Crystal record: VW4Ge3Si7 (Cm)

VW4Ge3Si7 was derived from NbW4Ge3Si7 (Cm; itself made from WSi2 by substitution) by replacing Nb by V.

Method
PBEsol: plane-wave DFT, gave the structure
PET-OMat-S: machine-learned potential, relaxed for itself

Computing times, on virtual CPUs of a shared Intel Xeon (Granite Rapids) server
Method | k-points | One run
PBEsol | 7×6×6 | 5.3 min on 1 CPU
r2SCAN+SOC | 7×6×6 | 12 min on 4 CPUs
PET-OMat-S | n/a | under 1 s on 1 CPU
One run is the wall time to compute the 15-atom cell from scratch, at fixed geometry with those k-points, plus any analysis of its bands, orbitals and charges, which differs between methods.

The density of states is a broadened average over interpolated bands, and can be 20% or more from the value at the Fermi level itself.

Structure
The crystal is monoclinic (Cm). Its primitive cell in POSCAR format:
VW4Ge3Si7
1.0
0.533 0 -4.5326
0 -4.5533 0
-9.9322 2.2766 -0.0441
Si Ge V W
7 3 1 4
Direct
0.5332 0.0675 0.135
0.0595 0.1326 0.2651
0.1476 0.2681 0.5363
0.6591 0.3324 0.6648
0.7375 0.4672 0.9345
0.2652 0.5316 0.0633
0.9335 0.866 0.7319
0.3332 0.6676 0.3352
0.8689 0.7373 0.4746
0.467 0.9308 0.8617
0.4018 0.8009 0.6019
0.0012 0.001 0.0019
0.6017 0.1998 0.3995
0.1934 0.3995 0.799
0.7974 0.5977 0.1953

Properties
Property | PBEsol | PET-OMat-S
Formation energy (eV/atom) | −0.335 | −0.220
Volume per atom (Å³) | 13.67 | 14.05
Bulk modulus (GPa) | n/a | 191
Density of states within 0.4 eV of E_F (states/eV per atom) | 0.25 | n/a

It has no band gap in PBEsol, and the states at the Fermi level are mainly W d and V d.

Stability
At 0 K, PET-OMat-S finds no imaginary vibration in a supercell of 60 atoms.